Relaxed structures: Ba2ScTaO6

In Ba2ScTaO6, a fraction x of the Ba atoms was replaced by Sr. Every composition used one cell of 10 atoms with 2 of these sites, and the atoms and the lattice relaxed.

Ba2ScTaO6 (Fm-3m), relaxed in PBEsol (VASP):
{"group": "Fm-3m", "cell": {"a": 8.219}, "sites": [["Ba", "8c", 0.25, 0.25, 0.25], ["O", "24e", 0, 0, 0.2568], ["Sc", "4a", 0, 0, 0], ["Ta", "4b", 0, 0, 0.5]]}
